Relaxed structures: Ca2Ti2SnO8

Films of Ca2Ti2SnO8 with (110) faces were cut to different thicknesses. Each has the bulk's composition, and bare surfaces. Indices refer to the conventional cell of the ordered crystal (C2/m). The in-plane lattice was held at the bulk's, and all atoms relaxed.

The (110) surface of Ca2Ti2SnO8 (C2/m), 5.3 Å film, relaxed in r2SCAN (VASP):
13
Lattice="5.2532 -0.0016 0 -2.0402 6.083 0 0 0 17.1901" pbc="T T F"
O 2.296 5.412 6.062
O 1.861 2.545 6.971
Ti 2.851 4.151 7.078
Ca 2.766 0.392 7.241
O -0.601 4.438 7.594
O 4.472 1.435 8.494
Sn 0.587 3.013 8.595
O 1.956 4.589 8.696
O 1.776 1.588 9.596
Ca -1.591 5.633 9.949
Ti 3.577 1.873 10.112
O -0.687 3.48 10.22
O 4.131 0.612 11.128

The (110) surface of Ca2Ti2SnO8 (C2/m), 5.3 Å film, relaxed in PBEsol (Quantum ESPRESSO):
13
Lattice="5.2414 0.001 0 -2.0327 6.0351 0 0 0 17.1901" pbc="T T F"
O 2.275 5.365 6.077
O 1.879 2.512 6.976
Ti 2.846 4.12 7.088
Ca 2.776 0.38 7.261
O -0.6 4.421 7.59
O 4.462 1.404 8.5
Sn 0.587 2.99 8.595
O 1.955 4.577 8.69
O 1.775 1.558 9.601
Ca -1.601 5.6 9.929
Ti 3.57 1.861 10.102
O -0.704 3.467 10.214
O 4.141 0.615 11.113

The (110) surface of Ca2Ti2SnO8 (C2/m), 10.5 Å film, relaxed in r2SCAN (VASP):
26
Lattice="5.2532 -0.0016 0 -2.0402 6.083 0 0 0 22.445" pbc="T T F"
O 2.438 5.466 6.583
O 1.751 2.679 6.765
Ca 2.583 0.512 7.092
Ti 3.005 4.011 7.295
O -0.447 4.571 7.729
O 4.06 1.96 8.135
Sn 0.562 2.938 8.464
O 2.316 3.965 9.088
O 1.634 1.319 9.193
Ti 3.272 2.085 9.941
Ca -1.414 5.514 10.104
O -0.451 3.297 10.267
O 3.906 0.531 10.729
O 2.523 2.423 11.716
O -0.414 5.741 12.178
Ca 0.55 3.525 12.341
Ti 3.157 0.869 12.504
O -0.458 1.637 13.252
O 2.072 5.072 13.357
Sn 0.614 0.018 13.981
O 2.369 0.994 14.31
O -0.418 4.468 14.716
Ti 1.384 5.026 15.15
Ca 3.846 2.442 15.353
O 4.678 0.275 15.68
O 1.951 3.571 15.862

The (110) surface of Ca2Ti2SnO8 (C2/m), 10.5 Å film, relaxed in PBEsol (Quantum ESPRESSO):
26
Lattice="5.2414 0.001 0 -2.0327 6.0351 0 0 0 22.445" pbc="T T F"
O 2.41 5.425 6.619
O 1.763 2.647 6.78
Ca 2.585 0.514 7.131
Ti 2.994 3.985 7.324
O -0.454 4.553 7.741
O 4.044 1.943 8.153
Sn 0.563 2.919 8.476
O 2.323 3.947 9.11
O 1.641 1.297 9.21
Ti 3.269 2.07 9.952
Ca -1.409 5.473 10.114
O -0.456 3.284 10.283
O 3.906 0.529 10.734
O 2.51 2.406 11.711
O -0.403 5.685 12.162
Ca 0.55 3.496 12.331
Ti 3.147 0.864 12.493
O -0.466 1.636 13.235
O 2.06 5.023 13.335
Sn 0.611 0.015 13.969
O 2.372 0.992 14.292
O -0.404 4.416 14.704
Ti 1.389 4.985 15.121
Ca 3.831 2.42 15.314
O 4.653 0.287 15.665
O 1.973 3.544 15.826

The (110) surface of Ca2Ti2SnO8 (C2/m), 15.8 Å film, relaxed in r2SCAN (VASP):
39
Lattice="5.2532 -0.0016 0 -2.0402 6.083 0 0 0 27.6998" pbc="T T F"
O 2.429 5.458 6.561
O 1.74 2.674 6.741
Ca 2.582 0.513 7.075
Ti 2.996 4.001 7.271
O -0.457 4.573 7.712
O 4.051 1.96 8.117
Sn 0.551 2.935 8.443
O 2.306 3.961 9.065
O 1.631 1.325 9.174
Ti 3.262 2.097 9.936
Ca -1.417 5.515 10.04
O -0.463 3.297 10.245
O 3.912 0.532 10.705
O 2.53 2.405 11.72
O -0.414 5.756 12.088
Ca 0.544 3.525 12.338
Ti 3.182 0.832 12.473
O -0.46 1.612 13.216
O 2.024 5.089 13.347
Sn -1.452 6.026 13.85
O 2.366 0.879 14.352
O -0.404 4.357 14.484
Ti 1.207 5.135 15.227
Ca 3.845 2.443 15.362
O 4.803 0.211 15.611
O 1.86 3.563 15.98
O 0.477 5.436 16.995
O -0.401 2.672 17.455
Ca 0.553 0.455 17.659
Ti 1.127 3.871 17.764
O 2.758 4.642 18.526
O 2.083 2.006 18.635
Sn 3.838 3.032 19.257
O 0.339 4.008 19.583
O -0.407 1.397 19.987
Ti 1.394 1.966 20.429
Ca 1.808 5.455 20.625
O 2.65 3.294 20.959
O 1.96 0.51 21.139

The (110) surface of Ca2Ti2SnO8 (C2/m), 15.8 Å film, relaxed in PBEsol (Quantum ESPRESSO):
39
Lattice="5.2414 0.001 0 -2.0327 6.0351 0 0 0 27.6998" pbc="T T F"
O 2.401 5.422 6.621
O 1.751 2.647 6.777
Ca 2.582 0.519 7.136
Ti 2.983 3.979 7.323
O -0.466 4.559 7.746
O 4.033 1.947 8.156
Sn 0.551 2.92 8.475
O 2.311 3.947 9.11
O 1.638 1.308 9.211
Ti 3.258 2.088 9.969
Ca -1.413 5.479 10.068
O -0.469 3.288 10.281
O 3.914 0.537 10.733
O 2.517 2.394 11.736
O -0.401 5.707 12.087
Ca 0.543 3.504 12.347
Ti 3.173 0.837 12.485
O -0.467 1.618 13.224
O 2.013 5.044 13.346
Sn -1.446 5.979 13.85
O 2.37 0.88 14.354
O -0.392 4.305 14.476
Ti 1.209 5.087 15.214
Ca 3.84 2.42 15.352
O 4.783 0.216 15.613
O 1.866 3.53 15.963
O 0.469 5.387 16.967
O -0.39 2.635 17.419
Ca 0.554 0.444 17.632
Ti 1.124 3.836 17.731
O 2.745 4.616 18.489
O 2.072 1.977 18.59
Sn 3.832 3.004 19.225
O 0.349 3.977 19.544
O -0.393 1.364 19.953
Ti 1.399 1.945 20.377
Ca 1.801 5.405 20.564
O 2.632 3.277 20.923
O 1.981 0.501 21.079
